Relaxed structures: Si3Ge5

Biaxial strain was applied to Si3Ge5 in the (001) plane. Positive strain is tensile. Indices refer to the conventional cell of the ordered crystal (Cm). On the hexagonal axes of the simpler crystal in which Ge and Si aren't told apart, (001) is of the type {10-11}. The atoms and the rest of the lattice relaxed, so that the only stress is the imposed one.

Si3Ge5 (Cm), relaxed in r2SCAN (VASP):
{"group": "Cm", "cell": {"a": 14.652, "b": 3.93, "c": 6.797, "beta": 117.63}, "sites": [["Ge", "2a", 0.0323, 0, 0.6957], ["Ge", "2a", 0.2154, 0.5, 0.3775], ["Ge", "2a", 0.2215, 0, 0.8927], ["Ge", "2a", 0.2807, 0, 0.6127], ["Ge", "2a", 0.4689, 0, 0.805], ["Si", "2a", 0.0287, 0.5, 0.1987], ["Si", "2a", 0.2843, 0.5, 0.1188], ["Si", "2a", 0.4682, 0.5, 0.2989]]}

Si3Ge5 (Cm), +0.5% biaxial strain in the (001) plane, relaxed in r2SCAN (VASP):
{"group": "Cm", "cell": {"a": 14.64, "b": 3.95, "c": 6.793, "beta": 117.24}, "sites": [["Ge", "2a", 0.0323, 0, 0.3685], ["Ge", "2a", 0.2153, 0.5, 0.0531], ["Ge", "2a", 0.2215, 0, 0.5502], ["Ge", "2a", 0.2807, 0, 0.9486], ["Ge", "2a", 0.4689, 0, 0.1333], ["Si", "2a", 0.0287, 0.5, 0.8584], ["Si", "2a", 0.2844, 0.5, 0.4498], ["Si", "2a", 0.4682, 0.5, 0.6381]]}

Si3Ge5 (Cm), +0.5% biaxial strain in the (001) plane, relaxed in PBEsol (GPAW):
{"group": "Cm", "cell": {"a": 14.652, "b": 3.959, "c": 6.803, "beta": 117.26}, "sites": [["Ge", "2a", 0.0325, 0, 0.3687], ["Ge", "2a", 0.2151, 0.5, 0.0527], ["Ge", "2a", 0.2218, 0, 0.5503], ["Ge", "2a", 0.2805, 0, 0.9486], ["Ge", "2a", 0.4689, 0, 0.1338], ["Si", "2a", 0.0283, 0.5, 0.8577], ["Si", "2a", 0.2846, 0.5, 0.4497], ["Si", "2a", 0.4683, 0.5, 0.6384]]}

Si3Ge5 (Cm), +0.5% biaxial strain in the (001) plane, relaxed in LDA (CP2K):
{"group": "Cm", "cell": {"a": 14.455, "b": 3.902, "c": 6.706, "beta": 117.22}, "sites": [["Ge", "2a", 0.0322, 0, 0.3678], ["Ge", "2a", 0.2158, 0.5, 0.0528], ["Ge", "2a", 0.2212, 0, 0.5506], ["Ge", "2a", 0.2808, 0, 0.9486], ["Ge", "2a", 0.4688, 0, 0.1339], ["Si", "2a", 0.029, 0.5, 0.859], ["Si", "2a", 0.284, 0.5, 0.4496], ["Si", "2a", 0.4682, 0.5, 0.6379]]}

Si3Ge5 (Cm), +1% biaxial strain in the (001) plane, relaxed in r2SCAN (VASP):
{"group": "Cm", "cell": {"a": 14.628, "b": 3.969, "c": 6.789, "beta": 116.84}, "sites": [["Ge", "2a", 0.0323, 0, 0.368], ["Ge", "2a", 0.2153, 0.5, 0.0531], ["Ge", "2a", 0.2215, 0, 0.5501], ["Ge", "2a", 0.2806, 0, 0.9486], ["Ge", "2a", 0.4689, 0, 0.1339], ["Si", "2a", 0.0287, 0.5, 0.8579], ["Si", "2a", 0.2844, 0.5, 0.4498], ["Si", "2a", 0.4682, 0.5, 0.6386]]}

Si3Ge5 (Cm), +1% biaxial strain in the (001) plane, relaxed in PBEsol (GPAW):
{"group": "Cm", "cell": {"a": 14.635, "b": 3.978, "c": 6.797, "beta": 116.84}, "sites": [["Ge", "2a", 0.0311, 0.5, 0.8656], ["Ge", "2a", 0.2195, 0.5, 0.0513], ["Ge", "2a", 0.2781, 0.5, 0.4497], ["Ge", "2a", 0.285, 0, 0.9474], ["Ge", "2a", 0.4675, 0.5, 0.6319], ["Si", "2a", 0.0318, 0, 0.3611], ["Si", "2a", 0.2154, 0, 0.5503], ["Si", "2a", 0.4717, 0, 0.1427]]}

Si3Ge5 (Cm), +1% biaxial strain in the (001) plane, relaxed in LDA (CP2K):
{"group": "Cm", "cell": {"a": 14.441, "b": 3.922, "c": 6.701, "beta": 116.81}, "sites": [["Ge", "2a", 0.0312, 0.5, 0.8656], ["Ge", "2a", 0.2192, 0.5, 0.0513], ["Ge", "2a", 0.2788, 0.5, 0.4494], ["Ge", "2a", 0.2842, 0, 0.9472], ["Ge", "2a", 0.4678, 0.5, 0.6328], ["Si", "2a", 0.0318, 0, 0.3617], ["Si", "2a", 0.216, 0, 0.5504], ["Si", "2a", 0.471, 0, 0.1415]]}

Si3Ge5 (Cm), +1.5% biaxial strain in the (001) plane, relaxed in r2SCAN (VASP):
{"group": "Cm", "cell": {"a": 14.616, "b": 3.989, "c": 6.785, "beta": 116.44}, "sites": [["Ge", "2a", 0.0323, 0, 0.3674], ["Ge", "2a", 0.2153, 0.5, 0.0531], ["Ge", "2a", 0.2215, 0, 0.5501], ["Ge", "2a", 0.2806, 0, 0.9486], ["Ge", "2a", 0.4688, 0, 0.1343], ["Si", "2a", 0.0288, 0.5, 0.8575], ["Si", "2a", 0.2844, 0.5, 0.4499], ["Si", "2a", 0.4682, 0.5, 0.639]]}

Si3Ge5 (Cm), +1.5% biaxial strain in the (001) plane, relaxed in PBEsol (GPAW):
{"group": "Cm", "cell": {"a": 14.615, "b": 3.998, "c": 6.792, "beta": 116.41}, "sites": [["Ge", "2a", 0.0326, 0, 0.3675], ["Ge", "2a", 0.215, 0.5, 0.0526], ["Ge", "2a", 0.2219, 0, 0.5503], ["Ge", "2a", 0.2805, 0, 0.9488], ["Ge", "2a", 0.4689, 0, 0.135], ["Si", "2a", 0.0283, 0.5, 0.8567], ["Si", "2a", 0.2847, 0.5, 0.4498], ["Si", "2a", 0.4682, 0.5, 0.6395]]}

Si3Ge5 (Cm), +1.5% biaxial strain in the (001) plane, relaxed in LDA (CP2K):
{"group": "Cm", "cell": {"a": 14.428, "b": 3.941, "c": 6.697, "beta": 116.4}, "sites": [["Ge", "2a", 0.0312, 0.5, 0.8651], ["Ge", "2a", 0.2192, 0.5, 0.0512], ["Ge", "2a", 0.2787, 0.5, 0.4495], ["Ge", "2a", 0.2843, 0, 0.9473], ["Ge", "2a", 0.4677, 0.5, 0.6333], ["Si", "2a", 0.0319, 0, 0.3612], ["Si", "2a", 0.216, 0, 0.5504], ["Si", "2a", 0.471, 0, 0.142]]}

Si3Ge5 (Cm), +1.5% biaxial strain in the (001) plane, other dimensions held, relaxed in r2SCAN (VASP):
{"group": "Cm", "cell": {"a": 14.724, "b": 3.989, "c": 6.819, "beta": 116.89}, "sites": [["Ge", "2a", 0.0323, 0, 0.3679], ["Ge", "2a", 0.2154, 0.5, 0.053], ["Ge", "2a", 0.2215, 0, 0.5501], ["Ge", "2a", 0.2807, 0, 0.9487], ["Ge", "2a", 0.4688, 0, 0.1337], ["Si", "2a", 0.0287, 0.5, 0.858], ["Si", "2a", 0.2844, 0.5, 0.45], ["Si", "2a", 0.4682, 0.5, 0.6384]]}

Si3Ge5 (Cm), +1.5% biaxial strain in the (001) plane, other dimensions held, relaxed in PBEsol (GPAW):
{"group": "Cm", "cell": {"a": 14.741, "b": 3.998, "c": 6.831, "beta": 116.93}, "sites": [["Ge", "2a", 0.0325, 0, 0.3683], ["Ge", "2a", 0.2151, 0.5, 0.0525], ["Ge", "2a", 0.2218, 0, 0.5501], ["Ge", "2a", 0.2806, 0, 0.9488], ["Ge", "2a", 0.4689, 0, 0.1343], ["Si", "2a", 0.0283, 0.5, 0.8575], ["Si", "2a", 0.2846, 0.5, 0.4498], ["Si", "2a", 0.4682, 0.5, 0.6388]]}

Si3Ge5 (Cm), +1.5% biaxial strain in the (001) plane, other dimensions held, relaxed in LDA (CP2K):
{"group": "Cm", "cell": {"a": 14.54, "b": 3.941, "c": 6.732, "beta": 116.87}, "sites": [["Ge", "2a", 0.0312, 0.5, 0.8658], ["Ge", "2a", 0.2192, 0.5, 0.0512], ["Ge", "2a", 0.2788, 0.5, 0.4496], ["Ge", "2a", 0.2842, 0, 0.9473], ["Ge", "2a", 0.4678, 0.5, 0.6327], ["Si", "2a", 0.0319, 0, 0.3618], ["Si", "2a", 0.216, 0, 0.5503], ["Si", "2a", 0.471, 0, 0.1414]]}
